Relaxed structures: Rh

In pure Rh, a fraction x of the Rh atoms was replaced by Ag. Every composition used one cell of 4 atoms, and the atoms and the lattice relaxed.

AgRh3 (Pm-3m), spin-polarized, relaxed in LDA (GPAW):
{"group": "Pm-3m", "cell": {"a": 3.823}, "sites": [["Ag", "1a", 0, 0, 0], ["Rh", "3c", 0, 0.5, 0.5]]}

AgRh (P4/mmm), spin-polarized, relaxed in LDA (GPAW) (doubtful):
{"group": "P4/mmm", "cell": {"a": 2.668, "c": 4.12}, "sites": [["Ag", "1a", 0, 0, 0], ["Rh", "1d", 0.5, 0.5, 0.5]]}

Ag3Rh (Pm-3m), relaxed in LDA (GPAW):
{"group": "Pm-3m", "cell": {"a": 3.941}, "sites": [["Ag", "3d", 0, 0, 0.5], ["Rh", "1b", 0.5, 0.5, 0.5]]}

Ag3Rh (Pm-3m), relaxed in SCAN (VASP):
{"group": "Pm-3m", "cell": {"a": 4.009}, "sites": [["Ag", "3d", 0, 0, 0.5], ["Rh", "1b", 0.5, 0.5, 0.5]]}
